Relaxed structures: RhNi3Al4

In RhNi3Al4, one Ni atom in 12 (site 1 of 2) was replaced by Mn, Co or Cu. All runs used one cell of 32 atoms, in which the atoms and the lattice relaxed.

RhNi3Al4 (P4/mmm), relaxed in N12 (VASP):
{"group": "P4/mmm", "cell": {"a": 5.777, "c": 2.885}, "sites": [["Al", "4j", 0.2441, 0.2441, 0], ["Ni", "1b", 0, 0, 0.5], ["Ni", "2e", 0, 0.5, 0.5], ["Rh", "1d", 0.5, 0.5, 0.5]]}

RhNi3Al4 (P4/mmm), relaxed in r2SCAN+rVV10 (our DFT code):
{"group": "P4/mmm", "cell": {"a": 5.766, "c": 2.908}, "sites": [["Al", "4j", 0.2436, 0.2436, 0], ["Ni", "1b", 0, 0, 0.5], ["Ni", "2e", 0, 0.5, 0.5], ["Rh", "1d", 0.5, 0.5, 0.5]]}

Mn substituting for Ni (site 1 of 2) in RhNi3Al4 (P4/mmm), 1 in 12, relaxed in r2SCAN (our DFT code):
{"group": "I4/mmm", "cell": {"a": 8.163, "c": 11.688}, "sites": [["Al", "16n", 0, 0.2429, 0.3747], ["Al", "16n", 0, 0.2437, 0.1239], ["Mn", "2a", 0, 0, 0], ["Ni", "2b", 0, 0, 0.5], ["Ni", "4e", 0, 0, 0.2465], ["Ni", "8f", 0.25, 0.25, 0.25], ["Ni", "8h", 0.2498, 0.2498, 0], ["Rh", "4c", 0, 0.5, 0], ["Rh", "4d", 0, 0.5, 0.25]]}

Mn substituting for Ni (site 1 of 2) in RhNi3Al4 (P4/mmm), 1 in 12, relaxed in PBEsol (our DFT code):
{"group": "I4/mmm", "cell": {"a": 8.168, "c": 11.645}, "sites": [["Al", "16n", 0, 0.243, 0.3748], ["Al", "16n", 0, 0.244, 0.124], ["Mn", "2a", 0, 0, 0], ["Ni", "2b", 0, 0, 0.5], ["Ni", "4e", 0, 0, 0.2467], ["Ni", "8f", 0.25, 0.25, 0.25], ["Ni", "8h", 0.2494, 0.2494, 0], ["Rh", "4c", 0, 0.5, 0], ["Rh", "4d", 0, 0.5, 0.25]]}

Mn substituting for Ni (site 1 of 2) in RhNi3Al4 (P4/mmm), 1 in 12, relaxed in N12 (VASP):
{"group": "I4/mmm", "cell": {"a": 8.179, "c": 11.518}, "sites": [["Al", "16n", 0, 0.2435, 0.3753], ["Al", "16n", 0, 0.2445, 0.1249], ["Mn", "2a", 0, 0, 0], ["Ni", "2b", 0, 0, 0.5], ["Ni", "4e", 0, 0, 0.2486], ["Ni", "8f", 0.25, 0.25, 0.25], ["Ni", "8h", 0.2487, 0.2487, 0], ["Rh", "4c", 0, 0.5, 0], ["Rh", "4d", 0, 0.5, 0.25]]}

Mn substituting for Ni (site 1 of 2) in RhNi3Al4 (P4/mmm), 1 in 12, relaxed in r2SCAN+rVV10 (our DFT code):
{"group": "I4/mmm", "cell": {"a": 8.145, "c": 11.665}, "sites": [["Al", "16n", 0, 0.2428, 0.3747], ["Al", "16n", 0, 0.2437, 0.124], ["Mn", "2a", 0, 0, 0], ["Ni", "2b", 0, 0, 0.5], ["Ni", "4e", 0, 0, 0.2465], ["Ni", "8f", 0.25, 0.25, 0.25], ["Ni", "8h", 0.2498, 0.2498, 0], ["Rh", "4c", 0, 0.5, 0], ["Rh", "4d", 0, 0.5, 0.25]]}

Mn substituting for Ni (site 1 of 2) in RhNi3Al4 (P4/mmm), 1 in 12, relaxed in HSE06 (our DFT code):
{"group": "I4/mmm", "cell": {"a": 8.221, "c": 11.498}, "sites": [["Al", "16n", 0, 0.2427, 0.1238], ["Al", "16n", 0, 0.2435, 0.3753], ["Mn", "2a", 0, 0, 0], ["Ni", "2b", 0, 0, 0.5], ["Ni", "4e", 0, 0, 0.2487], ["Ni", "8f", 0.25, 0.25, 0.25], ["Ni", "8h", 0.2478, 0.2478, 0], ["Rh", "4c", 0, 0.5, 0], ["Rh", "4d", 0, 0.5, 0.25]]}

Co substituting for Ni (site 1 of 2) in RhNi3Al4 (P4/mmm), 1 in 12, relaxed in r2SCAN (our DFT code):
{"group": "I4/mmm", "cell": {"a": 8.18, "c": 11.608}, "sites": [["Al", "16n", 0, 0.2432, 0.3751], ["Al", "16n", 0, 0.2435, 0.1245], ["Co", "2a", 0, 0, 0], ["Ni", "2b", 0, 0, 0.5], ["Ni", "4e", 0, 0, 0.2476], ["Ni", "8f", 0.25, 0.25, 0.25], ["Ni", "8h", 0.2482, 0.2482, 0], ["Rh", "4c", 0, 0.5, 0], ["Rh", "4d", 0, 0.5, 0.25]]}

Co substituting for Ni (site 1 of 2) in RhNi3Al4 (P4/mmm), 1 in 12, relaxed in PBEsol (our DFT code):
{"group": "I4/mmm", "cell": {"a": 8.174, "c": 11.599}, "sites": [["Al", "16n", 0, 0.2435, 0.375], ["Al", "16n", 0, 0.2435, 0.1244], ["Co", "2a", 0, 0, 0], ["Ni", "2b", 0, 0, 0.5], ["Ni", "4e", 0, 0, 0.248], ["Ni", "8f", 0.25, 0.25, 0.25], ["Ni", "8h", 0.2485, 0.2485, 0], ["Rh", "4c", 0, 0.5, 0], ["Rh", "4d", 0, 0.5, 0.25]]}

Co substituting for Ni (site 1 of 2) in RhNi3Al4 (P4/mmm), 1 in 12, relaxed in N12 (VASP):
{"group": "I4/mmm", "cell": {"a": 8.172, "c": 11.511}, "sites": [["Al", "16n", 0, 0.2437, 0.3752], ["Al", "16n", 0, 0.244, 0.1248], ["Co", "2a", 0, 0, 0], ["Ni", "2b", 0, 0, 0.5], ["Ni", "4e", 0, 0, 0.2488], ["Ni", "8f", 0.25, 0.25, 0.25], ["Ni", "8h", 0.2487, 0.2487, 0], ["Rh", "4c", 0, 0.5, 0], ["Rh", "4d", 0, 0.5, 0.25]]}

Co substituting for Ni (site 1 of 2) in RhNi3Al4 (P4/mmm), 1 in 12, relaxed in r2SCAN+rVV10 (our DFT code):
{"group": "I4/mmm", "cell": {"a": 8.163, "c": 11.584}, "sites": [["Al", "16n", 0, 0.2431, 0.3751], ["Al", "16n", 0, 0.2435, 0.1245], ["Co", "2a", 0, 0, 0], ["Ni", "2b", 0, 0, 0.5], ["Ni", "4e", 0, 0, 0.2476], ["Ni", "8f", 0.25, 0.25, 0.25], ["Ni", "8h", 0.2482, 0.2482, 0], ["Rh", "4c", 0, 0.5, 0], ["Rh", "4d", 0, 0.5, 0.25]]}

Co substituting for Ni (site 1 of 2) in RhNi3Al4 (P4/mmm), 1 in 12, relaxed in HSE06 (our DFT code):
{"group": "I4/mmm", "cell": {"a": 8.225, "c": 11.455}, "sites": [["Al", "16n", 0, 0.2431, 0.3754], ["Al", "16n", 0, 0.2437, 0.1248], ["Co", "2a", 0, 0, 0], ["Ni", "2b", 0, 0, 0.5], ["Ni", "4e", 0, 0, 0.2467], ["Ni", "8f", 0.25, 0.25, 0.25], ["Ni", "8h", 0.2456, 0.2456, 0], ["Rh", "4c", 0, 0.5, 0], ["Rh", "4d", 0, 0.5, 0.25]]}

Cu substituting for Ni (site 1 of 2) in RhNi3Al4 (P4/mmm), 1 in 12, relaxed in r2SCAN (our DFT code):
{"group": "I4/mmm", "cell": {"a": 8.19, "c": 11.668}, "sites": [["Al", "16n", 0, 0.2438, 0.3753], ["Al", "16n", 0, 0.2462, 0.1264], ["Cu", "2a", 0, 0, 0], ["Ni", "2b", 0, 0, 0.5], ["Ni", "4e", 0, 0, 0.2503], ["Ni", "8f", 0.25, 0.25, 0.25], ["Ni", "8h", 0.25, 0.25, 0.5], ["Rh", "4c", 0, 0.5, 0], ["Rh", "4d", 0, 0.5, 0.25]]}

Cu substituting for Ni (site 1 of 2) in RhNi3Al4 (P4/mmm), 1 in 12, relaxed in PBEsol (our DFT code):
{"group": "I4/mmm", "cell": {"a": 8.186, "c": 11.652}, "sites": [["Al", "16n", 0, 0.2439, 0.3753], ["Al", "16n", 0, 0.2463, 0.1265], ["Cu", "2a", 0, 0, 0], ["Ni", "2b", 0, 0, 0.5], ["Ni", "4e", 0, 0, 0.2503], ["Ni", "8f", 0.25, 0.25, 0.25], ["Ni", "8h", 0.2498, 0.2498, 0], ["Rh", "4c", 0, 0.5, 0], ["Rh", "4d", 0, 0.5, 0.25]]}

Cu substituting for Ni (site 1 of 2) in RhNi3Al4 (P4/mmm), 1 in 12, relaxed in N12 (VASP):
{"group": "I4/mmm", "cell": {"a": 8.181, "c": 11.569}, "sites": [["Al", "16n", 0, 0.244, 0.3752], ["Al", "16n", 0, 0.2464, 0.1262], ["Cu", "2a", 0, 0, 0], ["Ni", "2b", 0, 0, 0.5], ["Ni", "4e", 0, 0, 0.2497], ["Ni", "8f", 0.25, 0.25, 0.25], ["Ni", "8h", 0.25, 0.25, 0], ["Rh", "4c", 0, 0.5, 0], ["Rh", "4d", 0, 0.5, 0.25]]}

Cu substituting for Ni (site 1 of 2) in RhNi3Al4 (P4/mmm), 1 in 12, relaxed in r2SCAN+rVV10 (our DFT code):
{"group": "I4/mmm", "cell": {"a": 8.173, "c": 11.642}, "sites": [["Al", "16n", 0, 0.2438, 0.3753], ["Al", "16n", 0, 0.2461, 0.1264], ["Cu", "2a", 0, 0, 0], ["Ni", "2b", 0, 0, 0.5], ["Ni", "4e", 0, 0, 0.2503], ["Ni", "8f", 0.25, 0.25, 0.25], ["Ni", "8h", 0.25, 0.25, 0], ["Rh", "4c", 0, 0.5, 0], ["Rh", "4d", 0, 0.5, 0.25]]}

Cu substituting for Ni (site 1 of 2) in RhNi3Al4 (P4/mmm), 1 in 12, relaxed in HSE06 (our DFT code):
{"group": "I4/mmm", "cell": {"a": 8.211, "c": 11.607}, "sites": [["Al", "16n", 0, 0.2439, 0.3754], ["Al", "16n", 0, 0.2468, 0.1269], ["Cu", "2a", 0, 0, 0], ["Ni", "2b", 0, 0, 0.5], ["Ni", "4e", 0, 0, 0.2503], ["Ni", "8f", 0.25, 0.25, 0.25], ["Ni", "8h", 0.2496, 0.2496, 0], ["Rh", "4c", 0, 0.5, 0], ["Rh", "4d", 0, 0.5, 0.25]]}
